Relaxed structures: NbSe2

In NbSe2, one Se atom in 16 was replaced by N, Ge or I. All runs used one cell of 24 atoms, in which the atoms and the lattice relaxed.

NbSe2 (P63/mmc), relaxed in r2SCAN+D3(BJ)-ATM:
{"group": "P6_3/mmc", "cell": {"a": 3.463, "c": 13.019}, "sites": [["Nb", "2c", "1/3", "2/3", 0.25], ["Se", "4f", "1/3", "2/3", 0.6222]]}

N substituting for Se in NbSe2 (P63/mmc), 1 in 16, relaxed in r2SCAN+D3(BJ):
{"group": "P3m1", "cell": {"a": 6.867, "c": 12.893}, "sites": [["N", "1a", 0, 0, 0.6785], ["Nb", "1a", 0, 0, 0.2498], ["Nb", "1c", "2/3", "1/3", 0.7455], ["Nb", "3d", 0.012, 0.506, 0.2496], ["Nb", "3d", 0.1552, 0.3104, 0.7417], ["Se", "1a", 0, 0, 0.8916], ["Se", "1c", "2/3", "1/3", 0.124], ["Se", "1c", "2/3", "1/3", 0.3752], ["Se", "3d", 0.0003, 0.5001, 0.6157], ["Se", "3d", 0.0028, 0.5014, 0.8718], ["Se", "3d", 0.1655, 0.3309, 0.3806], ["Se", "3d", 0.1655, 0.3311, 0.1191]]}

N substituting for Se in NbSe2 (P63/mmc), 1 in 16, relaxed in rVV10:
{"group": "P3m1", "cell": {"a": 6.956, "c": 13.0}, "sites": [["N", "1a", 0, 0, 0.6807], ["Nb", "1a", 0, 0, 0.2498], ["Nb", "1c", "2/3", "1/3", 0.746], ["Nb", "3d", 0.0008, 0.5004, 0.2491], ["Nb", "3d", 0.156, 0.3119, 0.7414], ["Se", "1a", 0, 0, 0.8936], ["Se", "1c", "2/3", "1/3", 0.1181], ["Se", "1c", "2/3", "1/3", 0.3797], ["Se", "3d", 0.0033, 0.5017, 0.8735], ["Se", "3d", 0.1664, 0.3328, 0.1183], ["Se", "3d", 0.1666, 0.3332, 0.3807], ["Se", "3d", 0.5002, 0.0004, 0.6144]]}

N substituting for Se in NbSe2 (P63/mmc), 1 in 16, relaxed in HSE06+D3(BJ):
{"group": "P3m1", "cell": {"a": 6.734, "c": 12.408}, "sites": [["N", "1a", 0, 0, 0.6775], ["Nb", "1a", 0, 0, 0.2497], ["Nb", "1c", "2/3", "1/3", 0.7463], ["Nb", "3d", 0.0139, 0.5069, 0.249], ["Nb", "3d", 0.1574, 0.3148, 0.7413], ["Se", "1a", 0, 0, 0.8947], ["Se", "1c", "2/3", "1/3", 0.1196], ["Se", "1c", "2/3", "1/3", 0.3785], ["Se", "3d", 0.0033, 0.5016, 0.8779], ["Se", "3d", 0.1649, 0.3298, 0.1135], ["Se", "3d", 0.1651, 0.3302, 0.3857], ["Se", "3d", 0.5011, 0.0021, 0.6106]]}

Ge substituting for Se in NbSe2 (P63/mmc), 1 in 16, relaxed in r2SCAN+D3(BJ):
{"group": "P3m1", "cell": {"a": 6.864, "c": 12.804}, "sites": [["Ge", "1a", 0, 0, 0.5074], ["Nb", "1a", 0, 0, 0.2524], ["Nb", "1c", "2/3", "1/3", 0.7557], ["Nb", "3d", 0.1573, 0.3146, 0.753], ["Nb", "3d", 0.5095, 0.0189, 0.2554], ["Se", "1a", 0, 0, 0.8894], ["Se", "1c", "2/3", "1/3", 0.1194], ["Se", "1c", "2/3", "1/3", 0.392], ["Se", "3d", 0.0007, 0.5004, 0.6258], ["Se", "3d", 0.0084, 0.5042, 0.8809], ["Se", "3d", 0.1678, 0.3356, 0.1275], ["Se", "3d", 0.1694, 0.3387, 0.3852]]}

Ge substituting for Se in NbSe2 (P63/mmc), 1 in 16, relaxed in rVV10:
{"group": "P3m1", "cell": {"a": 6.956, "c": 12.993}, "sites": [["Ge", "1a", 0, 0, 0.5191], ["Nb", "1a", 0, 0, 0.2502], ["Nb", "1c", "2/3", "1/3", 0.7559], ["Nb", "3d", 0.1567, 0.3134, 0.7535], ["Nb", "3d", 0.5088, 0.0177, 0.2547], ["Se", "1a", 0, 0, 0.8914], ["Se", "1c", "2/3", "1/3", 0.1179], ["Se", "1c", "2/3", "1/3", 0.3915], ["Se", "3d", 0.0005, 0.5003, 0.6253], ["Se", "3d", 0.0076, 0.5038, 0.8816], ["Se", "3d", 0.168, 0.3361, 0.3841], ["Se", "3d", 0.1682, 0.3364, 0.1255]]}

Ge substituting for Se in NbSe2 (P63/mmc), 1 in 16, relaxed in HSE06+D3(BJ):
{"group": "P3m1", "cell": {"a": 6.723, "c": 12.266}, "sites": [["Ge", "1a", 0, 0, 0.5206], ["Nb", "1a", 0, 0, 0.252], ["Nb", "1c", "2/3", "1/3", 0.7536], ["Nb", "3d", 0.1575, 0.3151, 0.7506], ["Nb", "3d", 0.5103, 0.0207, 0.2559], ["Se", "1a", 0, 0, 0.8924], ["Se", "1c", "2/3", "1/3", 0.1131], ["Se", "1c", "2/3", "1/3", 0.3989], ["Se", "3d", 0.0097, 0.5049, 0.8849], ["Se", "3d", 0.1681, 0.3362, 0.1222], ["Se", "3d", 0.169, 0.3379, 0.3908], ["Se", "3d", 0.5003, 0.0006, 0.6187]]}

I substituting for Se in NbSe2 (P63/mmc), 1 in 16, relaxed in r2SCAN+D3(BJ):
{"group": "P3m1", "cell": {"a": 6.947, "c": 13.055}, "sites": [["I", "1a", 0, 0, 0.6105], ["Nb", "1a", 0, 0, 0.2478], ["Nb", "1c", "2/3", "1/3", 0.756], ["Nb", "3d", 0.0127, 0.5063, 0.2471], ["Nb", "3d", 0.1781, 0.3561, 0.7552], ["Se", "1a", 0, 0, 0.8708], ["Se", "1c", "2/3", "1/3", 0.1244], ["Se", "1c", "2/3", "1/3", 0.3702], ["Se", "3d", 0.1651, 0.3302, 0.1193], ["Se", "3d", 0.1661, 0.3322, 0.3753], ["Se", "3d", 0.5014, 0.0027, 0.6259], ["Se", "3d", 0.5015, 0.0029, 0.884]]}

I substituting for Se in NbSe2 (P63/mmc), 1 in 16, relaxed in rVV10:
{"group": "P3m1", "cell": {"a": 7.039, "c": 13.139}, "sites": [["I", "1a", 0, 0, 0.6085], ["Nb", "1a", 0, 0, 0.2479], ["Nb", "1c", "2/3", "1/3", 0.7558], ["Nb", "3d", 0.1783, 0.3566, 0.7549], ["Nb", "3d", 0.5056, 0.0111, 0.2475], ["Se", "1a", 0, 0, 0.8716], ["Se", "1c", "2/3", "1/3", 0.1153], ["Se", "1c", "2/3", "1/3", 0.3804], ["Se", "3d", 0.1674, 0.3348, 0.1205], ["Se", "3d", 0.168, 0.336, 0.3745], ["Se", "3d", 0.5012, 0.0023, 0.8855], ["Se", "3d", 0.5013, 0.0026, 0.6239]]}

I substituting for Se in NbSe2 (P63/mmc), 1 in 16, relaxed in r2SCAN+D3(BJ)-ATM:
{"group": "P3m1", "cell": {"a": 6.959, "c": 13.17}, "sites": [["I", "1a", 0, 0, 0.6115], ["Nb", "1a", 0, 0, 0.2476], ["Nb", "1c", "2/3", "1/3", 0.7563], ["Nb", "3d", 0.0128, 0.5064, 0.2469], ["Nb", "3d", 0.1781, 0.3562, 0.7553], ["Se", "1a", 0, 0, 0.8697], ["Se", "1c", "2/3", "1/3", 0.1253], ["Se", "1c", "2/3", "1/3", 0.3689], ["Se", "3d", 0.1651, 0.3302, 0.1203], ["Se", "3d", 0.166, 0.332, 0.3741], ["Se", "3d", 0.5014, 0.0027, 0.883], ["Se", "3d", 0.5014, 0.0028, 0.6273]]}

I substituting for Se in NbSe2 (P63/mmc), 1 in 16, relaxed in HSE06+D3(BJ):
{"group": "P3m1", "cell": {"a": 6.81, "c": 12.552}, "sites": [["I", "1a", 0, 0, 0.6078], ["Nb", "1a", 0, 0, 0.2483], ["Nb", "1c", "2/3", "1/3", 0.7552], ["Nb", "3d", 0.0143, 0.5072, 0.2472], ["Nb", "3d", 0.178, 0.356, 0.7552], ["Se", "1a", 0, 0, 0.876], ["Se", "1c", "2/3", "1/3", 0.1207], ["Se", "1c", "2/3", "1/3", 0.3741], ["Se", "3d", 0.1643, 0.3286, 0.114], ["Se", "3d", 0.1659, 0.3317, 0.3809], ["Se", "3d", 0.5012, 0.0024, 0.62], ["Se", "3d", 0.502, 0.004, 0.8886]]}
